Relaxed structures: CaV2O6

In CaV2O6, one V atom in 6 was replaced by Ag, Cd or In. All runs used one cell of 27 atoms, in which the atoms and the lattice relaxed.

Cd substituting for V in CaV2O6 (C2/m), 1 in 6, spin-polarized, relaxed in PBEsol:
27
Lattice="1.6067 0 -6.902 5.4921 -5.4843 0.2028 -5.4921 -5.4843 -0.2028" pbc="T T T"
Ca 1.698 -7.369 -6.863
Ca 1.698 -3.6 -6.863
Ca 7.01 -5.484 -6.567
O 2.718 -9.178 -5.862
O 2.701 -5.484 -5.856
O 2.718 -1.79 -5.862
O -0.149 -7.368 -5.437
O -0.149 -3.601 -5.437
O 5.313 -5.484 -5.119
V -1.649 -7.268 -4.801
V -1.649 -3.7 -4.801
V 3.781 -5.484 -4.569
O -1.787 -5.484 -4.397
O 3.556 -7.307 -4.105
O 3.556 -3.661 -4.105
O -1.886 -7.417 -2.853
O -1.886 -3.552 -2.853
O 3.471 -5.484 -2.642
O -4.533 -5.484 -2.164
V 3.355 -7.297 -2.111
Cd -2.491 -5.484 -2.105
V 3.355 -3.671 -2.111
O 1.865 -7.343 -1.447
O 1.865 -3.625 -1.447
O -0.989 -9.187 -1.064
O -0.989 -1.782 -1.064
O -0.911 -5.484 -0.823

Cd substituting for V in CaV2O6 (C2/m), 1 in 6, spin-polarized, relaxed in r2SCAN:
27
Lattice="1.7292 0 -6.8834 5.3217 -5.5202 0.0651 -5.3217 -5.5202 -0.0651" pbc="T T T"
Ca 1.866 -7.447 -6.785
Ca 1.866 -3.594 -6.785
Ca 6.92 -5.52 -6.691
O 2.997 -9.294 -6.003
O 3.044 -5.52 -6.023
O 2.997 -1.746 -6.003
O 0.209 -7.456 -5.143
O 0.209 -3.585 -5.143
O 5.515 -5.52 -4.93
V -1.347 -7.312 -4.69
V -1.347 -3.729 -4.69
V 3.922 -5.52 -4.595
O -1.478 -5.52 -4.278
O 3.594 -7.357 -4.194
O 3.594 -3.683 -4.194
O -1.881 -7.475 -2.801
O -1.881 -3.566 -2.801
O 3.288 -5.52 -2.744
V 3.138 -7.337 -2.219
Cd -2.468 -5.52 -2.159
V 3.138 -3.703 -2.219
O -4.546 -5.52 -2.119
O 1.591 -7.397 -1.709
O 1.591 -3.643 -1.709
O -1.156 -9.233 -0.943
O -1.156 -1.807 -0.943
O -0.965 -5.52 -0.673

In substituting for V in CaV2O6 (C2/m), 1 in 6, spin-polarized, relaxed in PBEsol:
27
Lattice="1.6777 0 -6.9956 5.3304 -5.4885 0.1124 -5.3304 -5.4885 -0.1124" pbc="T T T"
Ca 1.757 -7.343 -6.979
Ca 1.757 -3.634 -6.979
Ca 6.929 -5.489 -6.72
O 2.823 -9.155 -6.013
O 2.878 -5.489 -6.044
O 2.823 -1.822 -6.013
O 0.069 -7.353 -5.35
O 0.069 -3.624 -5.35
O 5.407 -5.489 -5.075
V -1.466 -7.31 -4.801
V -1.466 -3.667 -4.801
V 3.833 -5.489 -4.663
O -1.7 -5.489 -4.367
O 3.574 -7.306 -4.208
O 3.574 -3.671 -4.208
O -1.834 -7.414 -2.866
O -1.834 -3.563 -2.866
O 3.364 -5.489 -2.759
In -2.39 -5.489 -2.272
V 3.231 -7.297 -2.228
V 3.231 -3.68 -2.228
O -4.404 -5.489 -1.99
O 1.708 -7.336 -1.644
O 1.708 -3.641 -1.644
O -1.036 -9.189 -1.024
O -1.036 -1.788 -1.024
O -1.072 -5.489 -0.709
